Relaxed structures: MgCu2SnTe3Se

In MgCu2SnTe3Se, every Mg atom was replaced by Mn, Zn or Cd. Each began in the structure of MgCu2SnTe3Se, and the atoms and the lattice relaxed within its symmetry.

MgCu2SnTe3Se (Cm), relaxed in vdW-DF3-opt1 (Quantum ESPRESSO):
{"group": "Cm", "cell": {"a": 8.643, "b": 8.636, "c": 7.413, "beta": 125.38}, "sites": [["Cu", "4b", 0.4913, 0.2359, 0.977], ["Mg", "2a", 0.0159, 0, 0.5063], ["Se", "2a", 0.383, 0, 0.7657], ["Sn", "2a", 0.4855, 0, 0.4922], ["Te", "2a", 0.3844, 0.5, 0.7743], ["Te", "4b", 0.3554, 0.2549, 0.2062]]}

MgCu2SnTe3Se (Cm), relaxed in HSEsol (our DFT code):
{"group": "Cm", "cell": {"a": 8.593, "b": 8.611, "c": 7.341, "beta": 125.38}, "sites": [["Cu", "4b", 0.0095, 0.2632, 0.0225], ["Mg", "2a", 0.4833, 0.5, 0.4941], ["Se", "2a", 0.1152, 0.5, 0.2405], ["Sn", "2a", 0.0125, 0.5, 0.508], ["Te", "2a", 0.1199, 0, 0.2292], ["Te", "4b", 0.1439, 0.2486, 0.7892]]}

MgCu2SnTe3Se (Cm), relaxed in vdW-DF-cx (SIESTA):
{"group": "Cm", "cell": {"a": 8.706, "b": 8.712, "c": 7.414, "beta": 125.62}, "sites": [["Cu", "4b", 0.0079, 0.2633, 0.0228], ["Mg", "2a", 0.4838, 0.5, 0.4924], ["Se", "2a", 0.1164, 0.5, 0.2326], ["Sn", "2a", 0.0156, 0.5, 0.5094], ["Te", "2a", 0.1158, 0, 0.2241], ["Te", "4b", 0.1452, 0.2446, 0.7956]]}

MnCu2SnTe3Se (Cm), spin-polarized, relaxed in PBEsol (our DFT code):
{"group": "Cm", "cell": {"a": 8.458, "b": 8.46, "c": 7.303, "beta": 125.13}, "sites": [["Cu", "4b", 0.011, 0.2621, 0.0226], ["Mn", "2a", 0.482, 0.5, 0.4948], ["Se", "2a", 0.1284, 0.5, 0.237], ["Sn", "2a", 0.0137, 0.5, 0.5076], ["Te", "2a", 0.1052, 0, 0.2345], ["Te", "4b", 0.1433, 0.2325, 0.7881]]}

MnCu2SnTe3Se (Cm), spin-polarized, relaxed in HSEsol (our DFT code):
{"group": "Cm", "cell": {"a": 8.539, "b": 8.553, "c": 7.319, "beta": 125.23}, "sites": [["Cu", "4b", 0.0101, 0.263, 0.0225], ["Mn", "2a", 0.4831, 0.5, 0.4941], ["Se", "2a", 0.1189, 0.5, 0.2424], ["Sn", "2a", 0.0123, 0.5, 0.5081], ["Te", "2a", 0.1175, 0, 0.2327], ["Te", "4b", 0.1429, 0.245, 0.7865]]}

MnCu2SnTe3Se (Cm), spin-polarized, relaxed in HSE06 (our DFT code):
{"group": "Cm", "cell": {"a": 8.645, "b": 8.668, "c": 7.412, "beta": 125.22}, "sites": [["Cu", "4b", 0.01, 0.2629, 0.0223], ["Mn", "2a", 0.4838, 0.5, 0.4949], ["Se", "2a", 0.1193, 0.5, 0.2449], ["Sn", "2a", 0.0118, 0.5, 0.5079], ["Te", "2a", 0.1188, 0, 0.234], ["Te", "4b", 0.142, 0.2461, 0.7845]]}

CdCu2SnTe3Se (Cm), relaxed in vdW-DF3-opt1 (Quantum ESPRESSO):
{"group": "Cm", "cell": {"a": 8.67, "b": 8.67, "c": 7.422, "beta": 125.37}, "sites": [["Cd", "2a", 0.4908, 0.5, 0.4995], ["Cu", "4b", 0.0071, 0.2642, 0.0226], ["Se", "2a", 0.1129, 0.5, 0.23], ["Sn", "2a", 0.0132, 0.5, 0.5048], ["Te", "2a", 0.1152, 0, 0.2215], ["Te", "4b", 0.1457, 0.2497, 0.7972]]}

CdCu2SnTe3Se (Cm), relaxed in HSEsol (our DFT code):
{"group": "Cm", "cell": {"a": 8.609, "b": 8.646, "c": 7.354, "beta": 125.35}, "sites": [["Cd", "2a", 0.4905, 0.5, 0.5001], ["Cu", "4b", 0.008, 0.2634, 0.0221], ["Se", "2a", 0.1127, 0.5, 0.2374], ["Sn", "2a", 0.0115, 0.5, 0.5053], ["Te", "2a", 0.119, 0, 0.2255], ["Te", "4b", 0.1441, 0.2521, 0.7913]]}

CdCu2SnTe3Se (Cm), relaxed in vdW-DF-cx (SIESTA):
{"group": "Cm", "cell": {"a": 8.714, "b": 8.725, "c": 7.407, "beta": 125.55}, "sites": [["Cd", "2a", 0.4903, 0.5, 0.4984], ["Cu", "4b", 0.0064, 0.2636, 0.0222], ["Se", "2a", 0.1146, 0.5, 0.2294], ["Sn", "2a", 0.0138, 0.5, 0.5061], ["Te", "2a", 0.1142, 0, 0.2208], ["Te", "4b", 0.146, 0.2477, 0.7981]]}

MnCu2SnTe3Se (Cm), held on the lattice of MgCu2SnTe3Se, spin-polarized, relaxed in r2SCAN (our DFT code):
{"group": "Cm", "cell": {"a": 8.658, "b": 8.664, "c": 7.427, "beta": 125.35}, "sites": [["Cu", "4b", 0.0099, 0.2622, 0.022], ["Mn", "2a", 0.4833, 0.5, 0.4949], ["Se", "2a", 0.1209, 0.5, 0.2399], ["Sn", "2a", 0.0131, 0.5, 0.5074], ["Te", "2a", 0.1144, 0, 0.2331], ["Te", "4b", 0.1431, 0.2426, 0.788]]}

MnCu2SnTe3Se (Cm), held on the lattice of MgCu2SnTe3Se, spin-polarized, relaxed in PBEsol (our DFT code):
{"group": "Cm", "cell": {"a": 8.61, "b": 8.597, "c": 7.37, "beta": 125.39}, "sites": [["Cu", "4b", 0.4895, 0.2379, 0.9779], ["Mn", "2a", 0.0177, 0, 0.5051], ["Se", "2a", 0.3722, 0, 0.7624], ["Sn", "2a", 0.4869, 0, 0.4929], ["Te", "2a", 0.3936, 0.5, 0.7659], ["Te", "4b", 0.3564, 0.2658, 0.2113]]}

MnCu2SnTe3Se (Cm), held on the lattice of MgCu2SnTe3Se, spin-polarized, relaxed in HSEsol (our DFT code):
{"group": "Cm", "cell": {"a": 8.593, "b": 8.612, "c": 7.34, "beta": 125.38}, "sites": [["Cu", "4b", 0.0099, 0.2628, 0.0224], ["Mn", "2a", 0.4833, 0.5, 0.4943], ["Se", "2a", 0.1186, 0.5, 0.2425], ["Sn", "2a", 0.0125, 0.5, 0.5082], ["Te", "2a", 0.1182, 0, 0.2328], ["Te", "4b", 0.1427, 0.2455, 0.7864]]}

MnCu2SnTe3Se (Cm), held on the lattice of MgCu2SnTe3Se, spin-polarized, relaxed in HSE06 (our DFT code):
{"group": "Cm", "cell": {"a": 8.681, "b": 8.713, "c": 7.428, "beta": 125.34}, "sites": [["Cu", "4b", 0.0098, 0.2627, 0.0222], ["Mn", "2a", 0.4839, 0.5, 0.4949], ["Se", "2a", 0.119, 0.5, 0.2449], ["Sn", "2a", 0.0123, 0.5, 0.5083], ["Te", "2a", 0.1196, 0, 0.2342], ["Te", "4b", 0.1416, 0.2464, 0.7843]]}
